Monoclinic PdAu2Sn2Sb2 from first principles

The starting structure is a calculated one from the Alexandria database (agm004556350).

Method
Structure relaxed by r2SCAN in our DFT code. Also run on that structure: the hybrid HISS+SOC (our DFT code). Relaxed separately: PBEsol (our DFT code) and the machine-learned potential PET-OMat-S.

Computing times, on virtual CPUs of a shared AMD EPYC server
Method | k-points | One run
r2SCAN (our DFT code) | 9×9×6 | 2.6 min on 1 CPU
r2SCAN (VASP) | 9×9×6 | not given
PBEsol (our DFT code) | 9×9×6 | 87 s on 1 CPU
r2SCAN+SOC (our DFT code) | 9×9×6 | 85 s on 4 CPUs
HSE06 (our DFT code) | 9×9×6 | 51 s on 12 CPUs
HISS+SOC (our DFT code) | 9×9×6 | 6 min on 16 CPUs
PET-OMat-S | n/a | under 1 s on 1 CPU
PBEsol+DMFT (w2dynamics) | 8×8×8 | not given
One run is the wall time to compute the 7-atom cell from scratch, at fixed geometry with those k-points, plus any analysis of its bands, orbitals and charges, which differs between methods. DMFT's k-points and times are for primitive cells, which can have fewer atoms, and one run covers its bands and all the iterations of its loop.

HISS+SOC tends to make a metal's bands too wide and its moments too large, so a GGA is often nearer to measurement. HISS is a doubly range-separated hybrid on PBE, with exact exchange only at middle range. The density of states is a broadened average over interpolated bands, and can be 20% or more from the value at the Fermi level itself.

Structure
The crystal is monoclinic (C2/m). Its primitive cell in extended XYZ format, in Å:
7
Lattice="6.4152 -2.1485 -0.0075 6.4152 2.1485 -0.0075 -3.7802 0 5.9165" pbc="T T T"
Pd 0 0 0
Sn 4.671 0 0.123
Sn 4.379 0 5.778
Sb -0.388 0 2.689
Sb 9.438 0 3.212
Au 2.373 0 1.664
Au 6.677 0 4.238

Stability
At 0 K, PBEsol finds no imaginary vibration at the zone centre.

Properties
Property | Method and value
Formation energy (eV/atom) | r2SCAN gives −0.208, PBEsol gives −0.260, PET-OMat-S gives −0.236
Volume per atom (Å³) | r2SCAN gives 23.28, PBEsol gives 22.76, PET-OMat-S gives 23.99
Bulk modulus (GPa) | PBEsol gives 90, PET-OMat-S gives 72
Density of states at E_F (states/eV per atom) | r2SCAN gives 0.42, PBEsol gives 0.42, HISS+SOC gives 0.35
Shear modulus (GPa) | PBEsol gives 29, PET-OMat-S gives 19
Debye temperature from elasticity (K) | PBEsol gives 198, PET-OMat-S gives 163
Highest phonon at Γ (cm⁻¹) | PBEsol gives 174, PET-OMat-S gives 159

It has no band gap in r2SCAN. It has none in HSE06 or HISS+SOC either. Dynamical mean-field theory (PBEsol+DMFT in w2dynamics; U = 5.1 eV and J = 0.7 eV on Pd d; a static U of 2 eV on Sb p) describes the paramagnet at 600 K. Such results depend on U and J, and some true Mott insulators stay metals. The paramagnet is a Fermi liquid. It has a mass enhancement of 1.0 and no large unscreened d moment.